Sc2InGaSe6 (P-3m1)

Sc2InGaSe6 was built from Sc2InGaO6 (P-3m1; itself made from ScInO3 by substitution) by replacing O by Se.

How was it computed?
The geometry is from PBE (ABINIT, 47 Ha cutoff) under symmetry constraints. Values from the machine-learned potential SevenNet-l3i5 follow a separate relaxation.

Computing times, on virtual CPUs of a shared server
Method | k-points | One run
PBE (ABINIT) | 7×7×2 | 13 min on 16 CPUs
SevenNet-l3i5 | n/a | under 1 s on 1 CPU
One run is the wall time to compute the 10-atom cell from scratch, at fixed geometry with those k-points, plus any analysis of its bands, orbitals and charges, which differs between methods.

A machine-learned potential finds that this structure, once disturbed, distorts and gains at least 124 meV per atom.

What does the calculation predict?
Property | Method and value
Formation energy (eV/atom) | PBE gives −0.900, SevenNet-l3i5 gives −0.878
Volume per atom (Å³) | PBE gives 26.62, SevenNet-l3i5 gives 26.84

What is known of its stability?
At 0 K, SevenNet-l3i5 finds it unstable, with imaginary vibration at the zone centre (down to 56i cm⁻¹).

Where are the atoms?
data_Sc2InGaSe6
_symmetry_space_group_name_H-M 'P-3m1'
_symmetry_Int_Tables_number 164
_cell_length_a 4.341
_cell_length_b 4.341
_cell_length_c 16.316
_cell_angle_alpha 90
_cell_angle_beta 90
_cell_angle_gamma 120
loop_
_atom_site_label
_atom_site_fract_x
_atom_site_fract_y
_atom_site_fract_z
Se1 0 0 0.2544
Se2 0.6667 0.3333 0.0859
Se3 0.6667 0.3333 0.4226
Sc1 0.6667 0.3333 0.2545
Ga1 0 0 0.5
In1 0 0 0

Sc has 5 Se at 2.51 to 2.75 Å; In has 6 Se at 2.87 Å; Ga has 6 Se at 2.81 Å.